BaCaMg4Sb4 (Cmme)

BaCaMg4Sb4 was derived from BaMg2Sb2 (I4/mmm) by making a 2 + 2 superlattice of Ba and Ca (110) planes (on the ordered crystal's own axes).

How was it computed?
The geometry is from r2SCAN (VASP, 520 eV cutoff) under symmetry constraints. Values from PBEsol (VASP) follow a separate relaxation.

Computing times, on virtual CPUs of a shared Intel Xeon server
Method | k-points | One run
r2SCAN (VASP) | 4×4×2 | 5.3 min on 8 CPUs
PBEsol (VASP) | 4×4×2 | 3.4 min on 4 CPUs
HSE06 (VASP) | 2×2×1 | 10 min on 2 CPUs
PBE0 (VASP) | 2×2×1 | 3.9 min on 4 CPUs
One run is the wall time to compute the 20-atom cell from scratch, at fixed geometry with those k-points, plus any analysis of its bands, orbitals and charges, which differs between methods. Semilocal runs correct the energies, forces and stresses of HSE06 (VASP) for a coarse k-mesh, and a single run's time leaves them out.

A machine-learned potential finds that this structure, once disturbed, distorts and gains at least 14 meV per atom. Spin-orbit coupling is left out of the properties listed below, though the crystal holds Sb. Optical values are for the mean permittivity over polarisations, from direct transitions, broadened by 0.1 eV or more, and lack excitons, local fields and phonons. They have a k-mesh of their own (6×6×4), which can leave them a few per cent off. The onset of absorption is not the band gap. In tests on known crystals, it was typically 23% too low in PBEsol and 8% too low in r2SCAN.

Where are the atoms?
The crystal is orthorhombic (Cmme). Its primitive cell in extended XYZ format, in Å:
20
Lattice="6.3672 0 0 -3.1836 7.3332 0 0 0 12.7026" pbc="T T T"
Mg 1.592 3.667 1.588
Mg 1.592 3.667 7.939
Mg -1.592 3.667 4.722
Mg -1.592 3.667 11.157
Mg -1.592 3.667 1.588
Mg -1.592 3.667 7.939
Mg 1.592 3.667 4.722
Mg 1.592 3.667 11.157
Sb 0 5.481 0.061
Sb 0 5.419 6.298
Sb 3.184 5.481 3.114
Sb 3.184 5.419 9.58
Sb 3.184 1.852 0.061
Sb 3.184 1.914 6.298
Sb 0 1.852 3.114
Sb 0 1.914 9.58
Ca 0 0 0.163
Ca 3.184 0 3.012
Ba 0 0 6.29
Ba 3.184 0 9.589

What does the calculation predict?
Method | Band gap (eV) | Formation energy (eV/atom) | Volume per atom (Å³) | Onset of strong absorption (10 per μm), in eV
r2SCAN | 0.62 | −0.792 | 29.66 | 1.88
PBEsol | 0.10 | −0.648 | 28.63 | 1.40

In r2SCAN the gap is indirect; the valence edge is mainly Sb p. PBE0 typically makes a semiconductor's gap 0.5 eV too wide. The hybrid PBE0 in the program VASP disagrees on the band gap, giving 1.30 eV.

What has been measured?
A sample of this composition has been made, with a cell that fits P-3m1 (Peng, 2021).

What is known of its stability?
At 0 K, the machine-learned potential PET-OMat-S finds it unstable, with imaginary vibration at the zone centre (down to 41i cm⁻¹).